CdHgMgTe3 (P3m1)

CdHgMgTe3 was built from CdHgZnTe3 (P3m1; itself made from HgTe by substitution) by replacing Zn by Mg.

How was it computed?
PBE: plane-wave DFT (VASP), gave the structure
PET-OMat-S: machine-learned potential, relaxed for itself
LAK: meta-GGA DFT (VASP), at the PBE geometry

Computing times, on virtual CPUs of a shared server
Method | k-points | One run
PBE (VASP) | 6×6×2 | 83 s on 1 CPU
LAK (VASP) | 6×6×2 | 9.2 min on 2 CPUs
PET-OMat-S | n/a | under 1 s on 1 CPU
One run is the wall time to compute the 6-atom cell from scratch, at fixed geometry with those k-points, plus any analysis of its bands, orbitals and charges, which differs between methods.

Spin-orbit coupling is left out of the properties listed below, though the crystal holds Hg and Te.

Where are the atoms?
data_CdHgMgTe3
_symmetry_space_group_name_H-M 'P3m1'
_symmetry_Int_Tables_number 156
_cell_length_a 4.672
_cell_length_b 4.672
_cell_length_c 11.379
_cell_angle_alpha 90
_cell_angle_beta 90
_cell_angle_gamma 120
loop_
_atom_site_label
_atom_site_fract_x
_atom_site_fract_y
_atom_site_fract_z
Mg1 0.6667 0.3333 0.6692
Cd1 0 0 0.9978
Te1 0 0 0.7449
Te2 0.6667 0.3333 0.421
Te3 0.3333 0.6667 0.0822
Hg1 0.3333 0.6667 0.3349

Mg has 4 Te at 2.82 to 2.83 Å; Cd has 4 Te at 2.86 to 2.88 Å; Hg has 4 Te at 2.87 Å.

What is known of its stability?
At 0 K, PET-OMat-S finds no imaginary vibration in a supercell of 24 atoms.

What does the calculation predict?
Property | Method and value
Band gap (eV) | PBE gives 0.26, LAK gives 0.66
Formation energy (eV/atom) | PBE gives −0.492, PET-OMat-S gives −0.495
Volume per atom (Å³) | PBE gives 35.84, PET-OMat-S gives 35.91
Bulk modulus (GPa) | PBE gives 34, PET-OMat-S gives 34
Harmonic-mean electron mass (m_e) | LAK gives 0.067
Harmonic-mean hole mass (m_e) | LAK gives 0.16

The PBE gap is so narrow that the bands may be crossed or inverted.